Relaxed structures: Fe4CoAl2

Films of Fe4CoAl2 with (0001) faces were cut to different thicknesses. Each has the bulk's composition, and bare surfaces. Indices refer to the conventional cell of the ordered crystal (R-3m). The in-plane lattice was held at the bulk's, and all atoms relaxed.

Fe4CoAl2 (R-3m), spin-polarized, relaxed in vdW-DF2 (VASP):
{"group": "R-3m", "cell": {"a": 4.095, "c": 17.84}, "sites": [["Al", "6c", 0, 0, 0.2844], ["Co", "3a", 0, 0, 0], ["Fe", "6c", 0, 0, 0.1394], ["Fe", "6c", 0, 0, 0.4327]]}

The (0001) surface of Fe4CoAl2 (R-3m), 5.8 Å film, spin-polarized, relaxed in PBEsol (our DFT code):
7
Lattice="3.9614 0 0 -1.9807 3.4307 0 0 0 17.8756" pbc="T T F"
Fe 1.981 1.144 6.613
Fe 0 2.287 7.316
Al 0 0 8.021
Co 1.981 1.144 8.938
Al 0 2.287 9.854
Fe 0 0 10.56
Fe 1.981 1.144 11.263

The (0001) surface of Fe4CoAl2 (R-3m), 5.8 Å film, spin-polarized, relaxed in vdW-DF2 (VASP):
7
Lattice="4.0946 0 0 -2.0473 3.5461 0 0 0 17.8756" pbc="T T F"
Fe 2.047 1.182 6.558
Fe 0 2.364 7.278
Al 0 0 7.998
Co 2.047 1.182 8.938
Al 0 2.364 9.877
Fe 0 0 10.597
Fe 2.047 1.182 11.317

The (0001) surface of Fe4CoAl2 (R-3m), 11.5 Å film, spin-polarized, relaxed in PBEsol (our DFT code):
14
Lattice="3.9614 0 0 -1.9807 3.4307 0 0 0 23.6441" pbc="T T F"
Fe 1.981 1.144 6.614
Fe 0 2.287 7.298
Al 0 0 8.036
Co 1.981 1.144 8.933
Al 0 2.287 9.785
Fe 0 0 10.657
Fe 1.981 1.144 11.378
Fe 0 2.287 12.266
Fe 0 0 12.987
Al 1.981 1.144 13.86
Co 0 2.287 14.711
Al 0 0 15.608
Fe 1.981 1.144 16.346
Fe 0 2.287 17.03

The (0001) surface of Fe4CoAl2 (R-3m), 11.5 Å film, spin-polarized, relaxed in vdW-DF2 (VASP):
14
Lattice="4.0946 0 0 -2.0473 3.5461 0 0 0 23.6441" pbc="T T F"
Fe 2.047 1.182 6.464
Fe 0 2.364 7.174
Al 0 0 7.916
Co 2.047 1.182 8.839
Al 0 2.364 9.732
Fe 0 0 10.617
Fe 2.047 1.182 11.329
Fe 0 2.364 12.315
Fe 0 0 13.027
Al 2.047 1.182 13.912
Co 0 2.364 14.805
Al 0 0 15.728
Fe 2.047 1.182 16.47
Fe 0 2.364 17.18

The (0001) surface of Fe4CoAl2 (R-3m), 17.3 Å film, spin-polarized, relaxed in PBEsol (our DFT code):
21
Lattice="3.9614 0 0 -1.9807 3.4307 0 0 0 29.4126" pbc="T T F"
Fe 1.981 1.144 6.618
Fe 0 2.287 7.297
Al 0 0 8.036
Co 1.981 1.144 8.935
Al 0 2.287 9.785
Fe 0 0 10.657
Fe 1.981 1.144 11.381
Fe 0 2.287 12.269
Fe 0 0 12.983
Al 1.981 1.144 13.87
Co 0 2.287 14.706
Al 0 0 15.542
Fe 1.981 1.144 16.43
Fe 0 2.287 17.143
Fe 0 0 18.032
Fe 1.981 1.144 18.756
Al 0 2.287 19.628
Co 0 0 20.477
Al 1.981 1.144 21.376
Fe 0 2.287 22.116
Fe 0 0 22.795

The (0001) surface of Fe4CoAl2 (R-3m), 17.3 Å film, spin-polarized, relaxed in vdW-DF2 (VASP):
21
Lattice="4.0946 0 0 -2.0473 3.5461 0 0 0 29.4126" pbc="T T F"
Fe 2.047 1.182 6.376
Fe 0 2.364 7.08
Al 0 0 7.823
Co 2.047 1.182 8.748
Al 0 2.364 9.638
Fe 0 0 10.525
Fe 2.047 1.182 11.24
Fe 0 2.364 12.222
Fe 0 0 12.931
Al 2.047 1.182 13.831
Co 0 2.364 14.706
Al 0 0 15.582
Fe 2.047 1.182 16.482
Fe 0 2.364 17.191
Fe 0 0 18.173
Fe 2.047 1.182 18.887
Al 0 2.364 19.774
Co 0 0 20.664
Al 2.047 1.182 21.589
Fe 0 2.364 22.333
Fe 0 0 23.037
